Relaxed structures: Pb2RuBiO6

The outermost plane of Pb on both faces of a (001) film of Pb2RuBiO6 was replaced by Sr, Sn or Ba. The film has 20 atoms in its cell. They relaxed, at the in-plane lattice that an earlier step gave it.

A (001) film of Pb2RuBiO6, about 8 Å thick (on the ordered crystal's own axes), spin-polarized, not the ground state, relaxed in PBEsol:
20
Lattice="5.6586 0 0 0 6.0656 0 0 0 21.1018" pbc="T T F"
O 5.042 0.275 6.796
Pb 2.635 5.764 6.857
O 1.053 4.548 8.212
O 1.599 1.058 8.339
Ru 5.534 0.029 8.51
Bi 2.829 2.935 8.474
O 3.9 5.014 8.748
O 4.483 1.556 9.13
O 2.387 2.831 10.526
Pb 5.655 3.286 10.53
Pb 2.793 0.253 10.572
O 0.402 5.864 10.576
O 3.965 4.588 11.972
O 4.548 1.981 12.354
Ru 2.914 3.062 12.592
Bi 5.619 5.968 12.628
O 1.19 4.091 12.763
O 1.736 1.515 12.889
Pb 0.154 2.731 14.245
O 3.405 3.308 14.305

A (001) film of Pb2RuBiO6, about 8 Å thick (on the ordered crystal's own axes), with Sr for the outermost Pb, spin-polarized, relaxed in PBEsol:
20
Lattice="5.6586 0 0 0 6.0656 0 0 0 20.5082" pbc="T T F"
O 5.251 0.097 6.396
Sr 2.846 5.996 6.73
O 1.206 4.59 7.937
Ru 5.602 0.003 8.193
O 1.472 1.187 8.151
Bi 2.768 3.033 8.197
O 4.082 4.843 8.524
O 4.302 1.381 8.61
Pb 5.601 3.34 10.212
Pb 2.847 0.308 10.296
O 2.442 2.824 10.253
O 0.347 5.857 10.255
O 4.145 4.414 11.898
O 4.366 1.811 11.984
Bi 0.021 0.001 12.311
Ru 2.846 3.036 12.316
O 1.317 4.22 12.357
O 1.583 1.557 12.571
Sr 5.601 2.963 13.779
O 3.196 3.13 14.112

A (001) film of Pb2RuBiO6, about 8 Å thick (on the ordered crystal's own axes), with Sn for the outermost Pb, spin-polarized, relaxed in PBEsol:
20
Lattice="5.6586 0 0 0 6.0656 0 0 0 20.5082" pbc="T T F"
O 4.886 0.357 6.559
Sn 2.611 5.697 6.723
O 1.018 4.575 7.872
O 1.607 1.021 7.993
Ru 5.493 0.035 8.213
Bi 2.859 2.873 8.165
O 3.838 5.041 8.466
O 4.472 1.562 8.908
O 2.367 2.837 10.218
Pb 0.019 3.298 10.18
Pb 2.77 0.266 10.328
O 0.422 5.87 10.29
O 3.976 4.595 11.6
O 4.61 2.008 12.043
Ru 2.955 3.067 12.296
Bi 5.589 5.905 12.343
O 1.182 4.054 12.515
O 1.771 1.542 12.636
Sn 0.178 2.664 13.785
O 3.562 3.389 13.95

A (001) film of Pb2RuBiO6, about 8 Å thick (on the ordered crystal's own axes), with Ba for the outermost Pb, spin-polarized, relaxed in PBEsol:
20
Lattice="5.6586 0 0 0 6.0656 0 0 0 20.5082" pbc="T T F"
O 5.364 0.112 6.375
Ba 2.758 5.995 6.478
O 1.166 4.547 7.991
Ru 5.599 0.001 8.199
O 1.512 1.146 8.208
Bi 2.797 3.039 8.198
O 4.044 4.886 8.465
O 4.354 1.419 8.599
Pb 2.811 0.293 10.244
O 2.477 2.824 10.247
Pb 5.637 3.326 10.264
O 0.313 5.857 10.261
O 4.093 4.451 11.909
O 4.404 1.853 12.044
Bi 5.65 0.006 12.31
Ru 2.849 3.034 12.309
O 1.277 4.179 12.3
O 1.623 1.514 12.517
Ba 0.031 2.962 14.03
O 3.083 3.145 14.133
